Monoclinic V3NbN4O4 from first principles

This crystal was derived from Ta3NbN4O4 (Cm; itself made from TaNO by substitution) by replacing Ta by V.

How was it computed?
We optimised the atoms and lattice with plane-wave r2SCAN in VASP, keeping the symmetry. We then ran the hybrid PBE0 (VASP) on the result. For comparison we relaxed it with PBE (GPAW).

Computing times, on virtual CPUs of a shared server
Method | k-points | One run
r2SCAN (VASP) | 7×7×4 | not given
r2SCAN (GPAW) | 7×7×4 | 21 min on 8 CPUs
PBE (GPAW) | 7×7×4 | 5.1 min on 8 CPUs
SCAN (GPAW) | 7×7×4 | 19 min on 8 CPUs
PBE0 (VASP) | 4×4×2 | not given
One run is the wall time to compute the 12-atom cell from scratch, at fixed geometry with those k-points, plus any analysis of its bands, orbitals and charges, which differs between methods.

A machine-learned potential finds that this structure, once disturbed, distorts and gains at least 15 meV per atom.

Where are the atoms?
The crystal is monoclinic (Cm). Its primitive cell in fractional coordinates:
a, b, c = 6.467, 6.467, 6.541 Å; α, β, γ = 106.62°, 106.62°, 32.91°
N 0.2407 0.2407 0.8443
N 0.7492 0.7492 0.1397
N 0.5499 0.5499 0.8303
N 0.4555 0.4555 0.142
O 0.3548 0.3548 0.5021
O 0.6468 0.6468 0.5092
O 0.1263 0.1263 0.2071
O 0.8818 0.8818 0.8006
Nb 0.3141 0.3141 0.189
V 0.391 0.391 0.7799
V 0.6089 0.6089 0.2397
V 0.6812 0.6812 0.8161

What does the calculation predict?
Method | Band gap (eV) | Formation energy (eV/atom) | Volume per atom (Å³) | Harmonic-mean electron mass (m_e)
r2SCAN | 0.73 | −1.635 | 11.82 | 0.439
PBE0 | 2.13 | n/a | n/a | n/a
PBE | 0.62 | −1.352 | 12.09 | 0.708

In r2SCAN the gap is indirect; the valence edge is mainly N p and O p; the conduction edge is mainly V d.

What is known of its stability?
At 0 K, the machine-learned potential PET-OMAD-S finds it unstable, with imaginary vibration at the zone centre (down to 445i cm⁻¹).